Relaxed structures: Hf3Zr3PtSb2

Biaxial strain was applied to Hf3Zr3PtSb2 in the (0001) plane. Positive strain is tensile. Indices refer to the conventional cell of the ordered crystal (P-62m). The atoms and the rest of the lattice relaxed, so that the only stress is the imposed one.

Hf3Zr3PtSb2 (P-62m), relaxed in MS-B86bl (VASP):
{"group": "P-62m", "cell": {"a": 7.777, "c": 3.675}, "sites": [["Hf", "3f", 0, 0.2485, 0], ["Pt", "1b", 0, 0, 0.5], ["Sb", "2c", "1/3", "2/3", 0], ["Zr", "3g", 0, 0.5949, 0.5]]}

Hf3Zr3PtSb2 (P-62m), relaxed in HSE06 (our DFT code):
{"group": "P-62m", "cell": {"a": 7.784, "c": 3.684}, "sites": [["Hf", "3f", 0, 0.2491, 0], ["Pt", "1b", 0, 0, 0.5], ["Sb", "2c", "1/3", "2/3", 0], ["Zr", "3g", 0, 0.5949, 0.5]]}

Hf3Zr3PtSb2 (P-62m), -1% biaxial strain in the (0001) plane, relaxed in r2SCAN (our DFT code):
{"group": "P-62m", "cell": {"a": 7.714, "c": 3.733}, "sites": [["Hf", "3f", 0, 0.2482, 0], ["Pt", "1b", 0, 0, 0.5], ["Sb", "2c", "1/3", "2/3", 0], ["Zr", "3g", 0, 0.594, 0.5]]}

Hf3Zr3PtSb2 (P-62m), -1% biaxial strain in the (0001) plane, relaxed in PBEsol (our DFT code):
{"group": "P-62m", "cell": {"a": 7.66, "c": 3.685}, "sites": [["Hf", "3f", 0, 0.2499, 0], ["Pt", "1b", 0, 0, 0.5], ["Sb", "2c", "1/3", "2/3", 0], ["Zr", "3g", 0, 0.5943, 0.5]]}

Hf3Zr3PtSb2 (P-62m), -1% biaxial strain in the (0001) plane, relaxed in MS-B86bl (VASP):
{"group": "P-62m", "cell": {"a": 7.699, "c": 3.711}, "sites": [["Hf", "3f", 0, 0.2479, 0], ["Pt", "1b", 0, 0, 0.5], ["Sb", "2c", "1/3", "2/3", 0], ["Zr", "3g", 0, 0.5943, 0.5]]}

Hf3Zr3PtSb2 (P-62m), -1% biaxial strain in the (0001) plane, relaxed in HSE06 (our DFT code):
{"group": "P-62m", "cell": {"a": 7.706, "c": 3.718}, "sites": [["Hf", "3f", 0, 0.2485, 0], ["Pt", "1b", 0, 0, 0.5], ["Sb", "2c", "1/3", "2/3", 0], ["Zr", "3g", 0, 0.5945, 0.5]]}

Hf3Zr3PtSb2 (P-62m), +1% biaxial strain in the (0001) plane, relaxed in r2SCAN (our DFT code):
{"group": "P-62m", "cell": {"a": 7.869, "c": 3.664}, "sites": [["Hf", "3f", 0, 0.2493, 0], ["Pt", "1b", 0, 0, 0.5], ["Sb", "2c", "1/3", "2/3", 0], ["Zr", "3g", 0, 0.5949, 0.5]]}

Hf3Zr3PtSb2 (P-62m), +1% biaxial strain in the (0001) plane, relaxed in PBEsol (our DFT code):
{"group": "P-62m", "cell": {"a": 7.814, "c": 3.615}, "sites": [["Hf", "3f", 0, 0.2512, 0], ["Pt", "1b", 0, 0, 0.5], ["Sb", "2c", "1/3", "2/3", 0], ["Zr", "3g", 0, 0.5955, 0.5]]}

Hf3Zr3PtSb2 (P-62m), +1% biaxial strain in the (0001) plane, relaxed in MS-B86bl (VASP):
{"group": "P-62m", "cell": {"a": 7.854, "c": 3.642}, "sites": [["Hf", "3f", 0, 0.249, 0], ["Pt", "1b", 0, 0, 0.5], ["Sb", "2c", "1/3", "2/3", 0], ["Zr", "3g", 0, 0.5954, 0.5]]}

Hf3Zr3PtSb2 (P-62m), +1% biaxial strain in the (0001) plane, relaxed in HSE06 (our DFT code):
{"group": "P-62m", "cell": {"a": 7.862, "c": 3.652}, "sites": [["Hf", "3f", 0, 0.2496, 0], ["Pt", "1b", 0, 0, 0.5], ["Sb", "2c", "1/3", "2/3", 0], ["Zr", "3g", 0, 0.5952, 0.5]]}

Hf3Zr3PtSb2 (P-62m), +2% biaxial strain in the (0001) plane, relaxed in r2SCAN (our DFT code):
{"group": "P-62m", "cell": {"a": 7.947, "c": 3.632}, "sites": [["Hf", "3f", 0, 0.2498, 0], ["Pt", "1b", 0, 0, 0.5], ["Sb", "2c", "1/3", "2/3", 0], ["Zr", "3g", 0, 0.5952, 0.5]]}

Hf3Zr3PtSb2 (P-62m), +2% biaxial strain in the (0001) plane, relaxed in PBEsol (our DFT code):
{"group": "P-62m", "cell": {"a": 7.892, "c": 3.583}, "sites": [["Hf", "3f", 0, 0.2517, 0], ["Pt", "1b", 0, 0, 0.5], ["Sb", "2c", "1/3", "2/3", 0], ["Zr", "3g", 0, 0.5959, 0.5]]}

Hf3Zr3PtSb2 (P-62m), +2% biaxial strain in the (0001) plane, relaxed in MS-B86bl (VASP):
{"group": "P-62m", "cell": {"a": 7.932, "c": 3.611}, "sites": [["Hf", "3f", 0, 0.2494, 0], ["Pt", "1b", 0, 0, 0.5], ["Sb", "2c", "1/3", "2/3", 0], ["Zr", "3g", 0, 0.5957, 0.5]]}

Hf3Zr3PtSb2 (P-62m), +2% biaxial strain in the (0001) plane, relaxed in HSE06 (our DFT code):
{"group": "P-62m", "cell": {"a": 7.94, "c": 3.621}, "sites": [["Hf", "3f", 0, 0.25, 0], ["Pt", "1b", 0, 0, 0.5], ["Sb", "2c", "1/3", "2/3", 0], ["Zr", "3g", 0, 0.5954, 0.5]]}

Hf3Zr3PtSb2 (P-62m), +2% biaxial strain in the (0001) plane, other dimensions held, relaxed in r2SCAN (our DFT code):
{"group": "P-62m", "cell": {"a": 7.947, "c": 3.697}, "sites": [["Hf", "3f", 0, 0.2478, 0], ["Pt", "1b", 0, 0, 0.5], ["Sb", "2c", "1/3", "2/3", 0], ["Zr", "3g", 0, 0.5949, 0.5]]}

Hf3Zr3PtSb2 (P-62m), +2% biaxial strain in the (0001) plane, other dimensions held, relaxed in PBEsol (our DFT code):
{"group": "P-62m", "cell": {"a": 7.892, "c": 3.649}, "sites": [["Hf", "3f", 0, 0.2497, 0], ["Pt", "1b", 0, 0, 0.5], ["Sb", "2c", "1/3", "2/3", 0], ["Zr", "3g", 0, 0.5955, 0.5]]}

Hf3Zr3PtSb2 (P-62m), +2% biaxial strain in the (0001) plane, other dimensions held, relaxed in MS-B86bl (VASP):
{"group": "P-62m", "cell": {"a": 7.932, "c": 3.675}, "sites": [["Hf", "3f", 0, 0.2475, 0], ["Pt", "1b", 0, 0, 0.5], ["Sb", "2c", "1/3", "2/3", 0], ["Zr", "3g", 0, 0.5954, 0.5]]}

Hf3Zr3PtSb2 (P-62m), +2% biaxial strain in the (0001) plane, other dimensions held, relaxed in HSE06 (our DFT code):
{"group": "P-62m", "cell": {"a": 7.94, "c": 3.684}, "sites": [["Hf", "3f", 0, 0.2481, 0], ["Pt", "1b", 0, 0, 0.5], ["Sb", "2c", "1/3", "2/3", 0], ["Zr", "3g", 0, 0.5952, 0.5]]}
